Relaxed structures: CaTlTeI

In a sheet of CaTlTeI, one I atom in 9 was replaced by S, Se or Br. All runs used one cell of 36 atoms, in which the atoms and the in-plane lattice relaxed.

A sheet of CaTlTeI, relaxed in r2SCAN:
36
Lattice="13.5851 0 0 -6.7925 11.765 0 0 0 18.6251" pbc="T T F"
Tl 0 0 6.583
Tl 4.528 0 6.583
Tl 9.057 0 6.583
Tl -2.264 3.922 6.583
Tl 2.264 3.922 6.583
Tl 6.793 3.922 6.583
Tl -4.528 7.843 6.583
Tl 0 7.843 6.583
Tl 4.528 7.843 6.583
Te 0 2.614 8.451
Te 4.528 2.614 8.451
Te 9.057 2.614 8.451
Te -2.264 6.536 8.451
Te 2.264 6.536 8.451
Te 6.793 6.536 8.451
Te -4.528 10.458 8.451
Te 0 10.458 8.451
Te 4.528 10.458 8.451
Ca 2.264 1.307 10.292
Ca 6.793 1.307 10.292
Ca 11.321 1.307 10.292
Ca 0 5.229 10.292
Ca 4.528 5.229 10.292
Ca 9.057 5.229 10.292
Ca -2.264 9.151 10.292
Ca 2.264 9.151 10.292
Ca 6.793 9.151 10.292
I 0 0 12.044
I 4.528 0 12.044
I 9.057 0 12.044
I -2.264 3.922 12.044
I 2.264 3.922 12.044
I 6.793 3.922 12.044
I -4.528 7.843 12.044
I 0 7.843 12.044
I 4.528 7.843 12.044

A sheet of CaTlTeI, relaxed in PBEsol:
36
Lattice="13.3624 0 0 -6.6812 11.5722 0 0 0 18.6251" pbc="T T F"
Tl 0 0 6.61
Tl 4.454 0 6.61
Tl 8.908 0 6.61
Tl -2.227 3.857 6.61
Tl 2.227 3.857 6.61
Tl 6.681 3.857 6.61
Tl -4.454 7.715 6.61
Tl 0 7.715 6.61
Tl 4.454 7.715 6.61
Te 0 2.572 8.455
Te 4.454 2.572 8.455
Te 8.908 2.572 8.455
Te -2.227 6.429 8.455
Te 2.227 6.429 8.455
Te 6.681 6.429 8.455
Te -4.454 10.286 8.455
Te 0 10.286 8.455
Te 4.454 10.286 8.455
Ca 2.227 1.286 10.28
Ca 6.681 1.286 10.28
Ca 11.135 1.286 10.28
Ca 0 5.143 10.28
Ca 4.454 5.143 10.28
Ca 8.908 5.143 10.28
Ca -2.227 9.001 10.28
Ca 2.227 9.001 10.28
Ca 6.681 9.001 10.28
I 0 0 12.025
I 4.454 0 12.025
I 8.908 0 12.025
I -2.227 3.857 12.025
I 2.227 3.857 12.025
I 6.681 3.857 12.025
I -4.454 7.715 12.025
I 0 7.715 12.025
I 4.454 7.715 12.025

A sheet of CaTlTeI, relaxed in r2SCAN+D3(BJ):
36
Lattice="13.4952 0 0 -6.7476 11.6872 0 0 0 18.6251" pbc="T T F"
Tl 0 0 6.556
Tl 4.498 0 6.556
Tl 8.997 0 6.556
Tl -2.249 3.896 6.556
Tl 2.249 3.896 6.556
Tl 6.748 3.896 6.556
Tl -4.498 7.791 6.556
Tl 0 7.791 6.556
Tl 4.498 7.791 6.556
Te 0 2.597 8.458
Te 4.498 2.597 8.458
Te 8.997 2.597 8.458
Te -2.249 6.493 8.458
Te 2.249 6.493 8.458
Te 6.748 6.493 8.458
Te -4.498 10.389 8.458
Te 0 10.389 8.458
Te 4.498 10.389 8.458
Ca 2.249 1.299 10.299
Ca 6.748 1.299 10.299
Ca 11.246 1.299 10.299
Ca 0 5.194 10.299
Ca 4.498 5.194 10.299
Ca 8.997 5.194 10.299
Ca -2.249 9.09 10.299
Ca 2.249 9.09 10.299
Ca 6.748 9.09 10.299
I 0 0 12.057
I 4.498 0 12.057
I 8.997 0 12.057
I -2.249 3.896 12.057
I 2.249 3.896 12.057
I 6.748 3.896 12.057
I -4.498 7.791 12.057
I 0 7.791 12.057
I 4.498 7.791 12.057

A sheet of CaTlTeI, relaxed in HSE06:
36
Lattice="13.6414 0 0 -6.8207 11.8138 0 0 0 18.6251" pbc="T T F"
Tl 0 0 6.596
Tl 4.547 0 6.596
Tl 9.094 0 6.596
Tl -2.274 3.938 6.596
Tl 2.274 3.938 6.596
Tl 6.821 3.938 6.596
Tl -4.547 7.876 6.596
Tl 0 7.876 6.596
Tl 4.547 7.876 6.596
Te 0 2.625 8.453
Te 4.547 2.625 8.453
Te 9.094 2.625 8.453
Te -2.274 6.563 8.453
Te 2.274 6.563 8.453
Te 6.821 6.563 8.453
Te -4.547 10.501 8.453
Te 0 10.501 8.453
Te 4.547 10.501 8.453
Ca 2.274 1.313 10.291
Ca 6.821 1.313 10.291
Ca 11.368 1.313 10.291
Ca 0 5.251 10.291
Ca 4.547 5.251 10.291
Ca 9.094 5.251 10.291
Ca -2.274 9.189 10.291
Ca 2.274 9.189 10.291
Ca 6.821 9.189 10.291
I 0 0 12.03
I 4.547 0 12.03
I 9.094 0 12.03
I -2.274 3.938 12.03
I 2.274 3.938 12.03
I 6.821 3.938 12.03
I -4.547 7.876 12.03
I 0 7.876 12.03
I 4.547 7.876 12.03

S substituting for I in a sheet of CaTlTeI, 1 in 9, spin-polarized, relaxed in r2SCAN:
36
Lattice="13.5802 0 0 -6.7901 11.7608 0 0 0 18.6251" pbc="T T F"
Tl 0 0 6.54
Tl 4.54 0.037 6.614
Tl 9.04 0.037 6.614
Tl 2.302 3.913 6.614
Tl 6.79 3.92 6.646
Tl 11.278 3.913 6.614
Tl 0 7.841 6.599
Tl 4.552 7.811 6.614
Tl 9.028 7.811 6.614
Te 0 2.619 8.404
Te -4.522 10.451 8.404
Te 4.522 10.451 8.404
Te 4.525 2.613 8.51
Te 9.055 2.613 8.51
Te -2.269 6.53 8.462
Te 2.269 6.53 8.462
Te 6.79 6.536 8.51
Te 0 10.461 8.462
Ca 2.203 1.272 10.349
Ca 6.79 1.295 10.339
Ca 11.377 1.272 10.349
Ca 0 5.22 10.289
Ca 4.517 5.233 10.339
Ca 9.063 5.233 10.339
Ca -2.27 9.151 10.289
Ca 2.27 9.151 10.289
Ca 6.79 9.217 10.349
S 0 0 11.309
I 0 7.841 12.029
I -2.238 3.918 12.064
I 2.238 3.918 12.064
I 6.79 3.92 12.08
I -4.516 7.864 12.064
I 4.516 7.864 12.064
I -2.278 11.74 12.064
I 2.278 11.74 12.064

S substituting for I in a sheet of CaTlTeI, 1 in 9, spin-polarized, relaxed in PBEsol:
36
Lattice="13.3795 0 0 -6.6898 11.587 0 0 0 18.6251" pbc="T T F"
Tl 0 0 6.566
Tl 0 7.725 6.616
Tl 4.47 0.048 6.65
Tl 8.91 0.048 6.65
Tl 2.276 3.847 6.65
Tl 11.104 3.847 6.65
Tl 6.69 3.862 6.709
Tl 4.496 7.692 6.65
Tl 8.883 7.692 6.65
Te 0 2.576 8.397
Te -4.459 10.299 8.397
Te 4.459 10.299 8.397
Te 4.45 2.569 8.532
Te 8.93 2.569 8.532
Te -2.237 6.433 8.452
Te 2.237 6.433 8.452
Te 6.69 6.449 8.532
Te 0 10.307 8.452
Ca 6.69 1.269 10.327
Ca 0 5.14 10.259
Ca 4.444 5.159 10.327
Ca 8.936 5.159 10.327
Ca -2.238 9.017 10.259
Ca 2.238 9.017 10.259
Ca 2.14 1.235 10.356
Ca 11.24 1.235 10.356
Ca 6.69 9.116 10.356
S 0 0 11.337
I -2.199 3.871 12.033
I 2.199 3.871 12.033
I 6.69 3.862 12.047
I -4.437 7.747 12.033
I 0 7.725 11.982
I 4.437 7.747 12.033
I -2.238 11.556 12.033
I 2.238 11.556 12.033

S substituting for I in a sheet of CaTlTeI, 1 in 9, spin-polarized, relaxed in r2SCAN+D3(BJ):
36
Lattice="13.4938 0 0 -6.7469 11.686 0 0 0 18.6251" pbc="T T F"
Tl 0 0 6.52
Tl 4.509 0.031 6.585
Tl 8.985 0.031 6.585
Tl 2.282 3.889 6.585
Tl 6.747 3.895 6.611
Tl 11.212 3.889 6.585
Tl 0 7.791 6.573
Tl 4.52 7.766 6.585
Tl 8.974 7.766 6.585
Te 0 2.601 8.418
Te -4.494 10.386 8.418
Te 4.494 10.386 8.418
Te 4.496 2.596 8.51
Te 8.997 2.596 8.51
Te -2.254 6.489 8.471
Te 2.254 6.489 8.471
Te 6.747 6.494 8.51
Te 0 10.394 8.471
Ca 6.747 1.288 10.342
Ca 0 5.187 10.299
Ca 4.489 5.199 10.342
Ca 9.005 5.199 10.342
Ca -2.255 9.092 10.299
Ca 2.255 9.092 10.299
Ca 2.2 1.27 10.353
Ca 11.293 1.27 10.353
Ca 6.747 9.145 10.353
S 0 0 11.319
I 0 7.791 12.047
I -2.226 3.893 12.079
I 2.226 3.893 12.079
I 6.747 3.895 12.09
I -4.488 7.811 12.079
I 4.488 7.811 12.079
I -2.262 11.667 12.079
I 2.262 11.667 12.079

S substituting for I in a sheet of CaTlTeI, 1 in 9, spin-polarized, relaxed in HSE06:
36
Lattice="13.6345 0 0 -6.8172 11.8078 0 0 0 18.6251" pbc="T T F"
Tl 0 0 6.573
Tl 4.556 0.022 6.619
Tl 9.079 0.022 6.619
Tl 2.297 3.935 6.619
Tl 6.817 3.936 6.632
Tl 11.338 3.935 6.619
Tl 0 7.872 6.621
Tl 4.558 7.852 6.619
Tl 9.076 7.852 6.619
Te 0 2.63 8.428
Te -4.54 10.493 8.428
Te 4.54 10.493 8.428
Te 4.549 2.627 8.495
Te 9.085 2.627 8.495
Te -2.277 6.557 8.475
Te 2.277 6.557 8.475
Te 6.817 6.555 8.495
Te 0 10.502 8.475
Ca 2.252 1.3 10.33
Ca 6.817 1.307 10.331
Ca 11.382 1.3 10.33
Ca 0 5.243 10.3
Ca 4.54 5.251 10.331
Ca 9.094 5.251 10.331
Ca -2.277 9.186 10.3
Ca 2.277 9.186 10.3
Ca 6.817 9.207 10.33
S 0 0 11.247
I 0 7.872 12.035
I -2.255 3.932 12.061
I 2.255 3.932 12.061
I 6.817 3.936 12.068
I -4.539 7.889 12.061
I 4.539 7.889 12.061
I -2.284 11.794 12.061
I 2.284 11.794 12.061

Se substituting for I in a sheet of CaTlTeI, 1 in 9, spin-polarized, relaxed in r2SCAN:
36
Lattice="13.604 0 0 -6.802 11.7814 0 0 0 18.6251" pbc="T T F"
Tl 0 0 6.577
Tl 4.531 0.005 6.611
Tl 9.073 0.005 6.611
Tl 2.269 3.921 6.611
Tl 6.802 3.927 6.597
Tl 11.335 3.921 6.611
Tl 0 7.854 6.596
Tl 4.541 7.855 6.611
Tl 9.063 7.855 6.611
Te 0 2.613 8.45
Te 4.543 2.623 8.468
Te 9.061 2.623 8.468
Te -2.268 6.545 8.461
Te 2.268 6.545 8.461
Te 6.802 6.536 8.468
Te -4.539 10.475 8.45
Te 0 10.473 8.461
Te 4.539 10.475 8.45
Ca 2.279 1.316 10.336
Ca 6.802 1.304 10.309
Ca 11.325 1.316 10.336
Ca 0 5.233 10.299
Ca 4.53 5.239 10.309
Ca 9.074 5.239 10.309
Ca 6.802 9.15 10.336
Ca -2.27 9.165 10.299
Ca 2.27 9.165 10.299
Se 0 0 11.457
I 0 7.854 12.04
I -2.263 3.943 12.062
I 2.263 3.943 12.062
I 6.802 3.927 12.052
I -4.518 7.85 12.062
I 4.518 7.85 12.062
I -2.256 11.769 12.062
I 2.256 11.769 12.062

Se substituting for I in a sheet of CaTlTeI, 1 in 9, spin-polarized, relaxed in PBEsol:
36
Lattice="13.397 0 0 -6.6985 11.6022 0 0 0 18.6251" pbc="T T F"
Tl 0 0 6.597
Tl 4.453 0.009 6.649
Tl 8.944 0.009 6.649
Tl 2.235 3.851 6.649
Tl 6.699 3.867 6.645
Tl 11.162 3.851 6.649
Tl 0 7.735 6.611
Tl 4.48 7.741 6.649
Tl 8.917 7.741 6.649
Te 0 2.562 8.452
Te 4.468 2.579 8.482
Te 8.929 2.579 8.482
Te -2.234 6.445 8.451
Te 2.234 6.445 8.451
Te 6.699 6.443 8.482
Te -4.48 10.321 8.452
Te 0 10.314 8.451
Te 4.48 10.321 8.452
Ca 2.225 1.285 10.345
Ca 6.699 1.279 10.295
Ca 11.172 1.285 10.345
Ca 0 5.153 10.272
Ca 4.457 5.162 10.295
Ca 8.94 5.162 10.295
Ca -2.236 9.026 10.272
Ca 2.236 9.026 10.272
Ca 6.699 9.032 10.345
Se 0 0 11.463
I -2.224 3.896 12.035
I 2.224 3.896 12.035
I 6.699 3.867 12.02
I -4.436 7.728 12.035
I 0 7.735 11.998
I 4.436 7.728 12.035
I -2.213 11.58 12.035
I 2.213 11.58 12.035

Se substituting for I in a sheet of CaTlTeI, 1 in 9, spin-polarized, relaxed in r2SCAN+D3(BJ):
36
Lattice="13.5169 0 0 -6.7584 11.706 0 0 0 18.6251" pbc="T T F"
Tl 0 0 6.553
Tl 4.501 0.002 6.583
Tl 9.016 0.002 6.583
Tl 2.252 3.897 6.583
Tl 6.758 3.902 6.565
Tl 11.265 3.897 6.583
Tl 0 7.804 6.57
Tl 4.51 7.807 6.583
Tl 9.007 7.807 6.583
Te 0 2.595 8.46
Te 4.514 2.606 8.471
Te 9.003 2.606 8.471
Te -2.253 6.503 8.47
Te 2.253 6.503 8.47
Te 6.758 6.494 8.471
Te -4.511 10.408 8.46
Te 0 10.405 8.47
Te 4.511 10.408 8.46
Ca 2.27 1.311 10.341
Ca 6.758 1.296 10.315
Ca 11.247 1.311 10.341
Ca 0 5.2 10.308
Ca 4.502 5.205 10.315
Ca 9.015 5.205 10.315
Ca -2.255 9.106 10.308
Ca 2.255 9.106 10.308
Ca 6.758 9.085 10.341
Se 0 0 11.471
I -2.249 3.918 12.076
I 2.249 3.918 12.076
I 6.758 3.902 12.064
I -4.49 7.799 12.076
I 0 7.804 12.056
I 4.49 7.799 12.076
I -2.241 11.695 12.076
I 2.241 11.695 12.076

Se substituting for I in a sheet of CaTlTeI, 1 in 9, spin-polarized, relaxed in HSE06:
36
Lattice="13.6634 0 0 -6.8317 11.8328 0 0 0 18.6251" pbc="T T F"
Tl 0 0 6.604
Tl -2.27 3.942 6.621
Tl 2.27 3.942 6.621
Tl 6.832 3.944 6.594
Tl -4.553 7.896 6.621
Tl 0 7.889 6.613
Tl 4.553 7.896 6.621
Tl -2.283 11.828 6.621
Tl 2.283 11.828 6.621
Te 0 2.625 8.465
Te 4.566 2.636 8.46
Te 9.097 2.636 8.46
Te -2.277 6.574 8.469
Te 2.277 6.574 8.469
Te 6.832 6.561 8.46
Te -4.558 10.52 8.465
Te 0 10.518 8.469
Te 4.558 10.52 8.465
Ca 2.312 1.335 10.326
Ca 6.832 1.313 10.303
Ca 11.352 1.335 10.326
Ca 0 5.257 10.304
Ca 4.553 5.26 10.303
Ca 9.11 5.26 10.303
Ca -2.279 9.204 10.304
Ca 2.279 9.204 10.304
Ca 6.832 9.164 10.326
Se 0 0 11.421
I 6.832 3.944 12.037
I 0 7.889 12.036
I -2.278 3.961 12.053
I 2.278 3.961 12.053
I -4.54 7.879 12.053
I 4.54 7.879 12.053
I -2.262 11.825 12.053
I 2.262 11.825 12.053

Br substituting for I in a sheet of CaTlTeI, 1 in 9, relaxed in r2SCAN:
36
Lattice="13.5506 0 0 -6.7753 11.7351 0 0 0 18.6251" pbc="T T F"
Tl 0 0 6.558
Tl 4.537 0.024 6.582
Tl 9.014 0.024 6.582
Tl 2.289 3.917 6.582
Tl 6.775 3.912 6.617
Tl 11.261 3.917 6.582
Tl 0 7.823 6.599
Tl 4.528 7.794 6.582
Tl 9.023 7.794 6.582
Te 0 2.619 8.42
Te -4.507 10.425 8.42
Te 4.507 10.425 8.42
Te 4.513 2.606 8.487
Te 9.037 2.606 8.487
Te -2.264 6.516 8.466
Te 2.264 6.516 8.466
Te 6.775 6.524 8.487
Te 0 10.438 8.466
Ca 2.214 1.278 10.292
Ca 6.775 1.302 10.326
Ca 11.336 1.278 10.292
Ca 0 5.211 10.295
Ca 4.515 5.217 10.326
Ca 9.036 5.217 10.326
Ca -2.262 9.13 10.295
Ca 2.262 9.13 10.295
Ca 6.775 9.178 10.292
Br 0 0 11.715
I -2.24 3.885 12.059
I 2.24 3.885 12.059
I 6.775 3.912 12.084
I 0 7.823 12.052
I -4.531 7.853 12.059
I 4.531 7.853 12.059
I -2.291 11.732 12.059
I 2.291 11.732 12.059

Br substituting for I in a sheet of CaTlTeI, 1 in 9, relaxed in PBEsol:
36
Lattice="13.3326 0 0 -6.6663 11.5464 0 0 0 18.6251" pbc="T T F"
Tl 0 0 6.586
Tl 4.465 0.027 6.609
Tl 8.867 0.027 6.609
Tl 6.666 3.849 6.649
Tl 2.256 3.853 6.609
Tl 11.077 3.853 6.609
Tl 0 7.698 6.628
Tl 4.457 7.666 6.609
Tl 8.875 7.666 6.609
Te 0 2.578 8.422
Te -4.434 10.257 8.422
Te 4.434 10.257 8.422
Te 4.44 2.563 8.494
Te 8.893 2.563 8.494
Te -2.228 6.411 8.469
Te 2.228 6.411 8.469
Te 6.666 6.419 8.494
Te 0 10.271 8.469
Ca 2.178 1.257 10.28
Ca 6.666 1.281 10.314
Ca 11.155 1.257 10.28
Ca 0 5.127 10.281
Ca 4.442 5.133 10.314
Ca 8.89 5.133 10.314
Ca -2.226 8.983 10.281
Ca 2.226 8.983 10.281
Ca 6.666 9.031 10.28
Br 0 0 11.707
I -2.204 3.824 12.038
I 2.204 3.824 12.038
I -4.457 7.726 12.038
I 0 7.698 12.029
I 4.457 7.726 12.038
I -2.253 11.543 12.038
I 2.253 11.543 12.038
I 6.666 3.849 12.065

Br substituting for I in a sheet of CaTlTeI, 1 in 9, relaxed in r2SCAN+D3(BJ):
36
Lattice="13.4631 0 0 -6.7315 11.6594 0 0 0 18.6251" pbc="T T F"
Tl 0 0 6.531
Tl 4.508 0.025 6.555
Tl 8.955 0.025 6.555
Tl 2.275 3.891 6.555
Tl 6.732 3.886 6.591
Tl 11.188 3.891 6.555
Tl 4.499 7.743 6.555
Tl 8.964 7.743 6.555
Tl 0 7.773 6.572
Te 0 2.602 8.426
Te -4.478 10.358 8.426
Te 4.478 10.358 8.426
Te 4.484 2.589 8.494
Te 8.979 2.589 8.494
Te -2.25 6.474 8.473
Te 2.25 6.474 8.473
Te 6.732 6.482 8.494
Te 0 10.37 8.473
Ca 2.2 1.27 10.299
Ca 6.732 1.293 10.333
Ca 11.263 1.27 10.299
Ca 0 5.177 10.302
Ca 4.486 5.183 10.333
Ca 8.977 5.183 10.333
Ca -2.248 9.071 10.302
Ca 2.248 9.071 10.302
Ca 6.732 9.119 10.299
Br 0 0 11.731
I -2.225 3.859 12.072
I 2.225 3.859 12.072
I 6.732 3.886 12.097
I -4.502 7.803 12.072
I 0 7.773 12.064
I 4.502 7.803 12.072
I -2.277 11.657 12.072
I 2.277 11.657 12.072

Br substituting for I in a sheet of CaTlTeI, 1 in 9, relaxed in HSE06:
36
Lattice="13.6087 0 0 -6.8043 11.7855 0 0 0 18.6251" pbc="T T F"
Tl 0 0 6.57
Tl 4.556 0.024 6.595
Tl 9.053 0.024 6.595
Tl 2.299 3.934 6.595
Tl 6.804 3.928 6.631
Tl 11.31 3.934 6.595
Tl 4.547 7.828 6.595
Tl 9.062 7.828 6.595
Tl 0 7.857 6.612
Te 0 2.631 8.421
Te -4.526 10.47 8.421
Te 4.526 10.47 8.421
Te 4.532 2.617 8.489
Te 9.077 2.617 8.489
Te -2.274 6.544 8.468
Te 2.274 6.544 8.468
Te 6.804 6.552 8.489
Te 0 10.482 8.468
Ca 2.223 1.284 10.291
Ca 6.804 1.307 10.324
Ca 11.385 1.284 10.291
Ca 0 5.234 10.294
Ca 4.534 5.239 10.324
Ca 9.074 5.239 10.324
Ca -2.272 9.169 10.294
Ca 2.272 9.169 10.294
Ca 6.804 9.218 10.291
Br 0 0 11.704
I -2.25 3.902 12.045
I 2.25 3.902 12.045
I -4.55 7.886 12.045
I 0 7.857 12.038
I 4.55 7.886 12.045
I -2.3 11.783 12.045
I 2.3 11.783 12.045
I 6.804 3.928 12.07
